Relaxed structures: Sn5Si7

Biaxial strain was applied to Sn5Si7 in the (001) plane. Positive strain is tensile. Indices refer to the conventional cell of the ordered crystal (Cm). On the cubic axes of the simpler crystal in which Si and Sn aren't told apart, (001) is of the type {331}. The atoms and the rest of the lattice relaxed, so that the only stress is the imposed one.

Sn5Si7 (Cm), -1% biaxial strain in the (001) plane, relaxed in r2SCAN:
{"group": "Cm", "cell": {"a": 18.051, "b": 4.117, "c": 8.415, "beta": 103.08}, "sites": [["Si", "2a", 0.0833, 0.5, 0.064], ["Si", "2a", 0.1571, 0, 0.1024], ["Si", "2a", 0.1735, 0, 0.5654], ["Si", "2a", 0.2454, 0, 0.363], ["Si", "2a", 0.4154, 0.5, 0.7066], ["Si", "2a", 0.4274, 0.5, 0.2107], ["Si", "2a", 0.4986, 0, 0.2391], ["Sn", "2a", 0.0028, 0.5, 0.7636], ["Sn", "2a", 0.0873, 0.5, 0.5245], ["Sn", "2a", 0.2361, 0, 0.8766], ["Sn", "2a", 0.3347, 0.5, 0.4073], ["Sn", "2a", 0.3384, 0.5, 0.9266]]}

Sn5Si7 (Cm), -1% biaxial strain in the (001) plane, relaxed in PBEsol:
{"group": "Cm", "cell": {"a": 17.972, "b": 4.1, "c": 8.403, "beta": 103.11}, "sites": [["Si", "2a", 0.0017, 0.5, 0.7613], ["Si", "2a", 0.0724, 0, 0.7894], ["Si", "2a", 0.0847, 0, 0.294], ["Si", "2a", 0.2544, 0.5, 0.6372], ["Si", "2a", 0.3261, 0.5, 0.4347], ["Si", "2a", 0.3433, 0.5, 0.8963], ["Si", "2a", 0.4165, 0, 0.9352], ["Sn", "2a", 0.1615, 0, 0.0735], ["Sn", "2a", 0.1649, 0, 0.5932], ["Sn", "2a", 0.2653, 0.5, 0.1234], ["Sn", "2a", 0.4129, 0, 0.4762], ["Sn", "2a", 0.4965, 0, 0.2355]]}

Sn5Si7 (Cm), +1% biaxial strain in the (001) plane, relaxed in r2SCAN:
{"group": "Cm", "cell": {"a": 18.416, "b": 4.2, "c": 8.338, "beta": 103.33}, "sites": [["Si", "2a", 0.0014, 0.5, 0.7607], ["Si", "2a", 0.072, 0, 0.7882], ["Si", "2a", 0.0842, 0, 0.2933], ["Si", "2a", 0.2546, 0.5, 0.6365], ["Si", "2a", 0.3271, 0.5, 0.4344], ["Si", "2a", 0.3435, 0.5, 0.8987], ["Si", "2a", 0.4168, 0, 0.9362], ["Sn", "2a", 0.1621, 0, 0.0741], ["Sn", "2a", 0.1664, 0, 0.5944], ["Sn", "2a", 0.2619, 0.5, 0.1209], ["Sn", "2a", 0.4113, 0, 0.4738], ["Sn", "2a", 0.4986, 0, 0.2387]]}

Sn5Si7 (Cm), +1% biaxial strain in the (001) plane, relaxed in PBEsol:
{"group": "Cm", "cell": {"a": 18.335, "b": 4.183, "c": 8.307, "beta": 103.31}, "sites": [["Si", "2a", 0.0834, 0.5, 0.0646], ["Si", "2a", 0.1558, 0, 0.1024], ["Si", "2a", 0.1733, 0, 0.5655], ["Si", "2a", 0.2458, 0, 0.363], ["Si", "2a", 0.4157, 0.5, 0.7059], ["Si", "2a", 0.4286, 0.5, 0.2119], ["Si", "2a", 0.4982, 0, 0.239], ["Sn", "2a", 0.0018, 0.5, 0.7619], ["Sn", "2a", 0.0886, 0.5, 0.5256], ["Sn", "2a", 0.2371, 0, 0.8797], ["Sn", "2a", 0.3338, 0.5, 0.4044], ["Sn", "2a", 0.338, 0.5, 0.9261]]}

Sn5Si7 (Cm), +2% biaxial strain in the (001) plane, relaxed in r2SCAN:
{"group": "Cm", "cell": {"a": 18.598, "b": 4.241, "c": 8.308, "beta": 103.48}, "sites": [["Si", "2a", 0.0013, 0.5, 0.7606], ["Si", "2a", 0.0718, 0, 0.7878], ["Si", "2a", 0.084, 0, 0.2932], ["Si", "2a", 0.2546, 0.5, 0.6362], ["Si", "2a", 0.3274, 0.5, 0.4345], ["Si", "2a", 0.3437, 0.5, 0.8992], ["Si", "2a", 0.4168, 0, 0.9363], ["Sn", "2a", 0.1624, 0, 0.0745], ["Sn", "2a", 0.1669, 0, 0.5951], ["Sn", "2a", 0.261, 0.5, 0.1199], ["Sn", "2a", 0.4108, 0, 0.473], ["Sn", "2a", 0.4992, 0, 0.2397]]}

Sn5Si7 (Cm), +2% biaxial strain in the (001) plane, relaxed in PBEsol:
{"group": "Cm", "cell": {"a": 18.517, "b": 4.224, "c": 8.271, "beta": 103.47}, "sites": [["Si", "2a", 0.0834, 0.5, 0.0646], ["Si", "2a", 0.1555, 0, 0.1019], ["Si", "2a", 0.173, 0, 0.5654], ["Si", "2a", 0.2458, 0, 0.3632], ["Si", "2a", 0.4159, 0.5, 0.7061], ["Si", "2a", 0.4288, 0.5, 0.2124], ["Si", "2a", 0.4982, 0, 0.2389], ["Sn", "2a", 0.0012, 0.5, 0.7608], ["Sn", "2a", 0.0892, 0.5, 0.5264], ["Sn", "2a", 0.238, 0, 0.8809], ["Sn", "2a", 0.3332, 0.5, 0.4036], ["Sn", "2a", 0.3377, 0.5, 0.9257]]}

Sn5Si7 (Cm), +2% biaxial strain in the (001) plane, other dimensions held, relaxed in r2SCAN:
{"group": "Cm", "cell": {"a": 18.598, "b": 4.241, "c": 8.381, "beta": 103.44}, "sites": [["Si", "2a", 0.0012, 0.5, 0.7607], ["Si", "2a", 0.0722, 0, 0.7883], ["Si", "2a", 0.084, 0, 0.2929], ["Si", "2a", 0.2547, 0.5, 0.636], ["Si", "2a", 0.3275, 0.5, 0.4346], ["Si", "2a", 0.3433, 0.5, 0.8988], ["Si", "2a", 0.4168, 0, 0.9363], ["Sn", "2a", 0.1622, 0, 0.0746], ["Sn", "2a", 0.1667, 0, 0.5943], ["Sn", "2a", 0.2613, 0.5, 0.1208], ["Sn", "2a", 0.4112, 0, 0.4736], ["Sn", "2a", 0.4988, 0, 0.2392]]}

Sn5Si7 (Cm), +2% biaxial strain in the (001) plane, other dimensions held, relaxed in PBEsol:
{"group": "Cm", "cell": {"a": 18.517, "b": 4.224, "c": 8.357, "beta": 103.44}, "sites": [["Si", "2a", 0.0833, 0.5, 0.0644], ["Si", "2a", 0.156, 0, 0.102], ["Si", "2a", 0.1729, 0, 0.5654], ["Si", "2a", 0.2456, 0, 0.3635], ["Si", "2a", 0.4159, 0.5, 0.7064], ["Si", "2a", 0.4284, 0.5, 0.2119], ["Si", "2a", 0.4984, 0, 0.2389], ["Sn", "2a", 0.0015, 0.5, 0.7614], ["Sn", "2a", 0.0887, 0.5, 0.5259], ["Sn", "2a", 0.2378, 0, 0.8797], ["Sn", "2a", 0.3335, 0.5, 0.4046], ["Sn", "2a", 0.338, 0.5, 0.9257]]}
